CaMg5ZnCu (C2/c)

This crystal was derived from CaMg5Cu2 (Immm) by replacing 50% of the Cu by Zn in an ordered pattern, then rearranging the Zn and Cu atoms into a pattern of space group C2/c.

Our DFT code relaxed the cell in r2SCAN, with our DFT code's soft PAW datasets, plane waves to 500 eV, Gaussian smearing of 0.1 eV. That geometry also served for the hybrid HSE06 (our DFT code). A copy was also relaxed with the machine-learned potential MACE-MPA-0.

Computing times, on virtual CPUs of a shared AMD EPYC server
Method | k-points | One run
r2SCAN (our DFT code) | 5×5×5 | 88 s on 2 CPUs
r2SCAN (VASP) | 5×5×5 | not given
r2SCAN (our DFT code, second run) | 5×5×5 | 1.7 min on 1 CPU
HSE06 (our DFT code) | 5×5×5 | 86 s on 12 CPUs
HSE12s (our DFT code) | 5×5×5 | 92 s on 12 CPUs
MACE-MPA-0 | n/a | under 1 s on 1 CPU
One run is the wall time to compute the 16-atom cell from scratch, at fixed geometry with those k-points, plus any analysis of its bands, orbitals and charges, which differs between methods.

HSE06 tends to make a metal's bands too wide and its moments too large, so a GGA is often nearer to measurement. The density of states is a broadened average over interpolated bands, and can be 20% or more from the value at the Fermi level itself. The k-mesh alone can make changes of about 3% in the density of states, so its trend here is hardly resolved.

Formation energy (eV/atom): r2SCAN gives −0.073, MACE-MPA-0 gives −0.085
Volume per atom (Å³): r2SCAN gives 22.07, MACE-MPA-0 gives 22.62
Bulk modulus (GPa): MACE-MPA-0 gives 35
Density of states within 0.4 eV of E_F (states/eV per atom): r2SCAN gives 0.44, HSE06 gives 0.39

It has no band gap in r2SCAN. It has none in HSE06 or HSE12s either.

At 0 K, MACE-MPA-0 finds no imaginary vibration in a supercell of 64 atoms.

The crystal is monoclinic, C2/c (No. 15), with a = 9.259 Å, b = 10.502 Å, c = 8.075 Å, β = 115.9°. Its sites are Mg 4e (0, 0.0002, 1/4), 8f (0.194, 0.1542, 0.093), 8f (0.187, 0.1567, 0.598); Ca 4b (0, 1/2, 0); Zn 4e (0, 0.2659, 1/4); Cu 4e (0, 0.7425, 1/4).